Computed properties of MgLaYO4 (I4mm)

This crystal was built from MgLaScO4 (I4mm; itself made from MgLa2O4 by substitution) by replacing Sc by Y.

How was it computed?
PBEsol: plane-wave DFT (VASP), gave the structure
MACE-MPA-0: machine-learned potential, relaxed for itself
r2SCAN: meta-GGA DFT (VASP), at the PBEsol geometry

Computing times, on virtual CPUs of a shared server
Method | k-points | One run
PBEsol (VASP) | 7×7×7 | 2.7 min on 1 CPU
r2SCAN (VASP) | 7×7×7 | 6.6 min on 1 CPU
MACE-MPA-0 | n/a | under 1 s on 1 CPU
One run is the wall time to compute the 7-atom cell from scratch, at fixed geometry with those k-points, plus any analysis of its bands, orbitals and charges, which differs between methods.

A machine-learned potential finds that this structure, once disturbed, distorts and gains at least 78 meV per atom.

Where are the atoms?
data_MgLaYO4
_symmetry_space_group_name_H-M 'I4mm'
_symmetry_Int_Tables_number 107
_cell_length_a 3.818
_cell_length_b 3.818
_cell_length_c 12.072
_cell_angle_alpha 90
_cell_angle_beta 90
_cell_angle_gamma 90
loop_
_atom_site_label
_atom_site_fract_x
_atom_site_fract_y
_atom_site_fract_z
O1 0 0.5 0.4937
O2 0 0 0.1846
O3 0 0 0.8239
Mg1 0 0 0.9962
Y1 0 0 0.3675
La1 0 0 0.6403

Mg has 6 O at 1.91 to 2.27 Å.

What does the calculation predict?
Method | Band gap (eV) | Formation energy (eV/atom) | Volume per atom (Å³) | Harmonic-mean electron mass (m_e)
PBEsol | 2.70 | −3.238 | 12.57 | 0.532
MACE-MPA-0 | n/a | −3.256 | 13.10 | n/a
r2SCAN | 3.26 | n/a | n/a | n/a

In PBEsol the gap is indirect; the valence edge is mainly O p; the conduction edge is mainly La d and Y d.

What is known of its stability?
At 0 K, MACE-MPA-0 finds it unstable, with imaginary vibration at the zone centre (down to 99i cm⁻¹).